Relaxed structures: PbGeSe2

In PbGeSe2, every Pb atom was replaced by Mg, Ni, Cu or Pt. Each began in the structure of PbGeSe2, and the atoms and the lattice relaxed within its symmetry.

PbGeSe2 (P4mm), unstable to distortion according to a learned potential, relaxed in rVV10:
{"group": "P4mm", "cell": {"a": 5.173, "c": 4.127}, "sites": [["Ge", "1a", 0, 0, 0.2267], ["Pb", "1b", 0.5, 0.5, 0.8455], ["Se", "2c", 0, 0.5, 0.4639]]}

NiGeSe2 (P4mm), held on the lattice of PbGeSe2, spin-polarized, relaxed in rVV10:
{"group": "P4mm", "cell": {"a": 5.164, "c": 4.13}, "sites": [["Ge", "1a", 0, 0, 0.2824], ["Ni", "1b", 0.5, 0.5, 0.5988], ["Se", "2c", 0, 0.5, 0.5594]]}
